Relaxed structures: Sn4Si4C5Ge3

One point defect at a time was put into Sn4Si4C5Ge3: Si vacancy (site 2 of 4); Ge-on-Si antisite (site 2 of 4); Sn vacancy (site 1 of 4). The perfect cell has 32 atoms. Its lattice was held, and the atoms relaxed.

Sn4Si4C5Ge3 (Pm), relaxed in r2SCAN+D3(BJ):
{"group": "Pm", "cell": {"a": 6.341, "b": 3.518, "c": 12.044, "beta": 90.07}, "sites": [["C", "1a", 0.1969, 0, 0.6989], ["C", "1a", 0.8046, 0, 0.4357], ["C", "1a", 0.839, 0, 0.9306], ["C", "1b", 0.3276, 0.5, 0.9114], ["C", "1b", 0.3632, 0.5, 0.44], ["Ge", "1a", 0.1605, 0, 0.2037], ["Ge", "1b", 0.64, 0.5, 0.6675], ["Ge", "1b", 0.6553, 0.5, 0.1958], ["Si", "1a", 0.8275, 0, 0.2778], ["Si", "1b", 0.3117, 0.5, 0.7534], ["Si", "1b", 0.3353, 0.5, 0.2837], ["Si", "1b", 0.6606, 0.5, 0.4759], ["Sn", "1a", 0.169, 0, 0.9855], ["Sn", "1a", 0.1799, 0, 0.5072], ["Sn", "1a", 0.8694, 0, 0.7527], ["Sn", "1b", 0.6594, 0.5, 0.9801]]}

A neutral Si vacancy (site 2 of 4) in Sn4Si4C5Ge3 (Pm), 32-atom cell, relaxed in r2SCAN:
31
Lattice="0 -7.066 0 -6.3642 3.533 0.0011 0.0022 3.533 -12.0873" pbc="T T T"
Ge -2.09 1.767 -9.768
Ge -2.078 -1.767 -9.711
Ge -5.248 0.03 -9.67
Ge -5.248 3.503 -9.67
Si -0.99 -3.549 -8.699
Si -4.148 -1.767 -8.702
Si -0.99 0.016 -8.699
Si -4.107 1.767 -8.618
C -1.113 -3.519 -6.79
C -3.977 -1.767 -6.818
C -1.113 -0.014 -6.79
C -3.959 1.767 -6.711
Si -2.066 -1.767 -6.315
Si -2.05 1.767 -6.152
Sn -5.142 -0.014 -5.97
Sn -5.142 3.547 -5.97
Ge -2.162 -1.767 -3.99
C -5.105 -0.095 -3.732
C -5.105 3.628 -3.732
Sn -0.88 -3.838 -3.133
Si -4.327 -1.767 -3.068
Sn -0.88 0.305 -3.133
Ge -4.206 1.767 -3.088
C -4.24 -1.767 -1.142
C -4.235 1.767 -1.044
C -1.007 -3.56 -0.941
C -1.007 0.027 -0.941
Sn -2.115 -1.767 -0.37
Sn -5.275 -3.525 -0.266
Sn -5.275 -0.008 -0.266
Sn -2.13 -5.3 -0.237

A neutral Si vacancy (site 2 of 4) in Sn4Si4C5Ge3 (Pm), 32-atom cell, relaxed in PBEsol:
31
Lattice="0 -7.0219 0 -6.347 3.5109 0.0029 0.0056 3.5109 -12.0826" pbc="T T T"
Ge -2.082 1.755 -9.784
Ge -2.069 -1.755 -9.714
Ge -5.23 0.045 -9.681
Ge -5.23 3.466 -9.681
Si -0.976 -3.531 -8.674
Si -4.135 -1.755 -8.689
Si -0.976 0.02 -8.674
Si -4.07 1.755 -8.579
C -1.091 -3.499 -6.77
C -3.959 -1.755 -6.809
C -1.091 -0.012 -6.77
C -3.929 1.755 -6.68
Si -2.044 -1.755 -6.324
Si -2.017 1.755 -6.103
Sn -5.127 -0.013 -5.96
Sn -5.127 3.524 -5.96
Ge -2.178 -1.755 -3.997
C -5.098 -0.086 -3.73
C -5.098 3.597 -3.73
Sn -0.894 -3.819 -3.143
Si -4.338 -1.755 -3.07
Sn -0.894 0.308 -3.143
Ge -4.182 1.755 -3.097
C -4.236 -1.755 -1.146
C -4.223 1.755 -1.051
C -1.009 -3.537 -0.949
C -1.009 0.026 -0.949
Sn -2.12 -1.755 -0.393
Sn -5.269 -3.506 -0.278
Sn -5.269 -0.005 -0.278
Sn -2.133 -5.266 -0.246

A neutral Ge-on-Si antisite (site 2 of 4) in Sn4Si4C5Ge3 (Pm), 32-atom cell, relaxed in r2SCAN:
32
Lattice="0 -7.066 0 -6.3642 3.533 0.0011 0.0022 3.533 -12.0873" pbc="T T T"
Ge -2.18 -1.767 -9.709
Ge -2.193 1.767 -9.713
Ge -5.339 0.004 -9.616
Ge -5.339 3.529 -9.616
Si -1.095 -3.535 -8.728
Si -4.226 -1.767 -8.67
Si -1.095 0.002 -8.728
Si -4.231 1.767 -8.649
C -1.245 -3.535 -6.824
C -4.053 -1.767 -6.784
C -1.245 0.002 -6.824
C -4.062 1.767 -6.76
Si -2.164 -1.767 -6.336
Si -2.165 1.767 -6.349
Sn -5.231 -0.014 -5.969
Sn -5.231 3.547 -5.969
Ge -2.291 -1.767 -4.017
Ge -2.241 1.767 -4.043
C -5.149 -0.07 -3.673
C -5.149 3.603 -3.673
Sn -0.837 -3.531 -2.982
Si -4.392 -1.767 -2.992
Sn -0.837 -0.002 -2.982
Ge -4.349 1.767 -2.992
C -4.278 -1.767 -1.078
C -4.261 1.767 -0.991
C -1.018 -3.53 -0.834
C -1.018 -0.003 -0.834
Sn -2.148 -5.3 -0.219
Sn -5.285 -3.526 -0.161
Sn -2.168 -1.767 -0.239
Sn -5.285 -0.007 -0.161

A neutral Ge-on-Si antisite (site 2 of 4) in Sn4Si4C5Ge3 (Pm), 32-atom cell, relaxed in PBEsol:
32
Lattice="0 -7.0219 0 -6.347 3.5109 0.0029 0.0056 3.5109 -12.0826" pbc="T T T"
Ge -2.181 -1.755 -9.715
Ge -2.194 1.755 -9.72
Ge -5.33 0.005 -9.62
Ge -5.33 3.506 -9.62
Si -1.09 -3.514 -8.709
Si -1.09 0.003 -8.709
Si -4.21 -1.755 -8.648
Si -4.216 1.755 -8.626
C -1.228 -3.513 -6.81
C -4.031 -1.755 -6.769
C -1.228 0.002 -6.81
C -4.042 1.755 -6.744
Si -2.143 1.755 -6.362
Si -2.141 -1.755 -6.347
Sn -5.215 -0.014 -5.958
Sn -5.215 3.525 -5.958
Ge -2.24 1.755 -4.056
Ge -2.298 -1.755 -4.028
C -5.13 -0.065 -3.669
C -5.13 3.576 -3.669
Sn -0.829 -3.507 -2.978
Si -4.389 -1.755 -2.99
Sn -0.829 -0.004 -2.978
Ge -4.342 1.755 -2.991
C -4.268 -1.755 -1.077
C -4.251 1.755 -0.991
C -1.015 -3.508 -0.834
C -1.015 -0.003 -0.834
Sn -2.147 -5.266 -0.228
Sn -5.273 -3.504 -0.163
Sn -2.169 -1.755 -0.249
Sn -5.273 -0.007 -0.163

A neutral Sn vacancy (site 1 of 4) in Sn4Si4C5Ge3 (Pm), 32-atom cell, relaxed in r2SCAN:
31
Lattice="0 -7.066 0 -6.3642 3.533 0.0011 0.0022 3.533 -12.0873" pbc="T T T"
Ge -2.189 -1.717 -9.767
Ge -2.189 1.717 -9.767
Ge -5.352 3.533 -9.734
Ge -5.377 0 -9.531
Si -1.213 -3.533 -8.692
Si -1.057 0 -8.709
Si -4.213 -1.816 -8.623
Si -4.213 1.816 -8.623
C -1.544 -3.533 -6.909
C -3.99 -1.935 -6.849
C -1.21 0 -6.818
C -3.99 1.935 -6.849
Si -2.201 -1.785 -6.358
Si -2.201 1.785 -6.358
Sn -5.219 3.533 -5.94
Ge -2.328 -1.746 -4.039
Ge -2.328 1.746 -4.039
C -5.082 3.533 -3.631
C -5.043 0 -3.319
Sn -0.751 -3.533 -3.064
Sn -0.775 0 -2.968
Si -4.386 -1.717 -2.924
Si -4.386 1.717 -2.924
C -4.244 -1.813 -1.019
C -4.244 1.813 -1.019
C -1.022 -3.533 -0.91
C -1.005 0 -0.833
Sn -2.145 -5.274 -0.27
Sn -2.145 -1.792 -0.27
Sn -5.274 0 -0.297
Sn -5.272 -3.533 -0.11

A neutral Sn vacancy (site 1 of 4) in Sn4Si4C5Ge3 (Pm), 32-atom cell, relaxed in PBEsol:
31
Lattice="0 -7.0219 0 -6.347 3.5109 0.0029 0.0056 3.5109 -12.0826" pbc="T T T"
Ge -2.191 -1.694 -9.77
Ge -2.191 1.694 -9.77
Ge -5.327 3.511 -9.755
Ge -5.365 0 -9.538
Si -1.213 -3.511 -8.68
Si -1.031 0 -8.689
Si -4.203 -1.807 -8.6
Si -4.203 1.807 -8.6
C -1.516 -3.511 -6.896
C -3.98 -1.908 -6.825
C -1.182 0 -6.8
C -3.98 1.908 -6.825
Si -2.176 -1.771 -6.369
Si -2.176 1.771 -6.369
Sn -5.196 3.511 -5.927
Ge -2.335 -1.725 -4.051
Ge -2.335 1.725 -4.051
C -5.062 3.511 -3.627
C -5.032 0 -3.309
Sn -0.758 -3.511 -3.069
Sn -0.77 0 -2.959
Si -4.384 -1.718 -2.922
Si -4.384 1.718 -2.922
C -4.231 -1.808 -1.02
C -4.231 1.808 -1.02
C -1.02 -3.511 -0.915
C -1.001 0 -0.826
Sn -2.143 -5.24 -0.277
Sn -2.143 -1.782 -0.277
Sn -5.259 0 -0.321
Sn -5.259 -3.511 -0.103

A neutral Sn vacancy (site 1 of 4) in Sn4Si4C5Ge3 (Pm), 32-atom cell, relaxed in r2SCAN+D3(BJ):
31
Lattice="0 -7.035 0 -6.3409 3.5175 0.004 0.0075 3.5175 -12.0436" pbc="T T T"
Ge -2.181 -1.708 -9.733
Ge -2.181 1.708 -9.733
Ge -5.327 3.518 -9.694
Ge -5.359 0 -9.501
Si -1.206 -3.518 -8.658
Si -1.049 0 -8.675
Si -4.197 -1.803 -8.584
Si -4.197 1.803 -8.584
C -1.525 -3.518 -6.877
C -3.977 -1.916 -6.814
C -1.199 0 -6.79
C -3.977 1.916 -6.814
Si -2.186 -1.776 -6.333
Si -2.186 1.776 -6.333
Sn -5.197 3.518 -5.913
Ge -2.317 -1.739 -4.024
Ge -2.317 1.739 -4.024
C -5.06 3.518 -3.617
C -5.017 0 -3.329
Sn -0.741 -3.518 -3.058
Sn -0.77 0 -2.956
Si -4.369 -1.711 -2.916
Si -4.369 1.711 -2.916
C -4.229 -1.804 -1.015
C -4.229 1.804 -1.015
C -1.015 -3.518 -0.908
C -1 0 -0.827
Sn -2.138 -5.251 -0.27
Sn -2.138 -1.784 -0.27
Sn -5.253 0 -0.286
Sn -5.252 -3.518 -0.107
